Computed properties of SnSi11 (C2)

This crystal was modelled from GeSi11 (C2; itself made from Si by substitution) by replacing Ge by Sn.

We optimised the atoms and lattice with plane-wave r2SCAN in VASP, keeping the symmetry. We then ran G0W0@PBE (VASP) on the result. For comparison we relaxed it with LDA (Quantum ESPRESSO) and the machine-learned potential PET-OMat-S.

Computing times, on virtual CPUs of a shared server
Method | k-points | One run
r2SCAN (VASP) | 6×6×4 | not given
r2SCAN (GPAW) | 6×6×4 | 9.7 min on 8 CPUs
LDA (Quantum ESPRESSO) | 6×6×4 | not given
r2SCAN+rVV10 (VASP) | 6×6×4 | not given
HSE06@PBE (GPAW) | 3×3×2 | 2.5 min on 2 CPUs
G0W0@PBE (VASP) | 3×3×2 | not given
PET-OMat-S | n/a | under 1 s on 1 CPU
One run is the wall time to compute the 12-atom cell from scratch, at fixed geometry with those k-points, plus any analysis of its bands, orbitals and charges, which differs between methods.

The G0W0@PBE k-mesh misses a band edge, which was reached by a step of 0.17 eV along the r2SCAN bands.

The crystal is monoclinic, C2 (No. 5), with a = 12.354 Å, b = 5.530 Å, c = 7.821 Å, β = 108.4°. Its sites are Si 4c (0.4986, 0.266, 0.235), 4c (0.1676, 0.255, 0.082), 4c (0.3314, 0.501, 0.161), 2a (0, 0.502, 0), 4c (0.1771, 0.229, 0.590), 4c (0.1671, 0.999, 0.328); Sn 2b (0, 0.499, 1/2).

Property | Method and value
Band gap (eV) | r2SCAN gives 0.70, G0W0@PBE gives 0.99, LDA gives 0.38
Formation energy (eV/atom) | r2SCAN gives 0.046, LDA gives 0.040, PET-OMat-S gives 0.044
Volume per atom (Å³) | r2SCAN gives 21.13, LDA gives 20.57, PET-OMat-S gives 21.45
Bulk modulus (GPa) | PET-OMat-S gives 81
Harmonic-mean hole mass (m_e) | r2SCAN gives 0.21, LDA gives 0.21

In r2SCAN the gap is indirect; the valence edge is mainly Si p; the conduction edge is mainly Si s and Si p.

At 0 K, PET-OMat-S finds no imaginary vibration in a supercell of 48 atoms. In r2SCAN it is unstable against its elements.